Ir8Ni (I4/mmm)

This crystal was built from Ir8Co (I4/mmm) by replacing Co by Pt, then replacing Pt by Ni.

r2SCAN: meta-GGA DFT (our DFT code), gave the structure
HSE06: hybrid DFT (our DFT code), relaxed for itself
PBEsol: plane-wave DFT (our DFT code), relaxed for itself
HSEsol+SOC: hybrid DFT (our DFT code), at the r2SCAN geometry

Computing times, on virtual CPUs of a shared AMD EPYC server
Method | k-points | One run
r2SCAN (our DFT code) | 8×8×8 | 66 s on 1 CPU
PBEsol (our DFT code) | 8×8×8 | 58 s on 1 CPU
mTASK (VASP) | 8×8×8 | not given
r2SCAN+rVV10 (our DFT code) | 8×8×8 | 56 s on 1 CPU
HSEsol+SOC (our DFT code) | 8×8×8 | 9.3 min on 16 CPUs
HSE06 (our DFT code) | 8×8×8 | 2.1 min on 12 CPUs
One run is the wall time to compute the 9-atom cell from scratch, at fixed geometry with those k-points, plus any analysis of its bands, orbitals and charges, which differs between methods.

The properties listed below are for a state with no moment on Ni. HSE06 tends to make a metal's bands too wide and its moments too large, so a GGA is often nearer to measurement. HSEsol+SOC tends to make a metal's bands too wide and its moments too large, so a GGA is often nearer to measurement. HSEsol is HSE06's screened hybrid on PBEsol in place of PBE. The density of states is a broadened average over interpolated bands, and can be 20% or more from the value at the Fermi level itself. The k-mesh alone can make changes of about 3% in the density of states, so its trend here is hardly resolved.

The crystal is tetragonal, I4/mmm (No. 139), with a = 8.090 Å, c = 3.816 Å. Its sites are Ni 2a (0, 0, 0); Ir 8h (0.333, 0.333, 0), 8i (0, 0.333, 0).

Property | Method and value
Formation energy (eV/atom) | r2SCAN gives 0.034, HSE06 gives 0.062, PBEsol gives 0.029
Volume per atom (Å³) | r2SCAN gives 13.87, HSE06 gives 13.67, PBEsol gives 13.72
Bulk modulus (GPa) | PBEsol gives 366
Density of states at E_F (states/eV per atom) | r2SCAN gives 1.04, HSE06 gives 0.85, PBEsol gives 1.06, HSEsol+SOC gives 0.85
Shear modulus (GPa) | PBEsol gives 210
Debye temperature from elasticity (K) | PBEsol gives 432
Highest phonon at Γ (cm⁻¹) | PBEsol gives 204

It has no band gap in r2SCAN, and the states at the Fermi level are mainly Ir d. It has none in HSEsol+SOC or HSE06 either. The tight-binding model GFN1-xTB disagrees on the shear modulus, giving 69 GPa.

At 0 K, PBEsol finds no imaginary vibration at the zone centre. In r2SCAN it is unstable against its elements.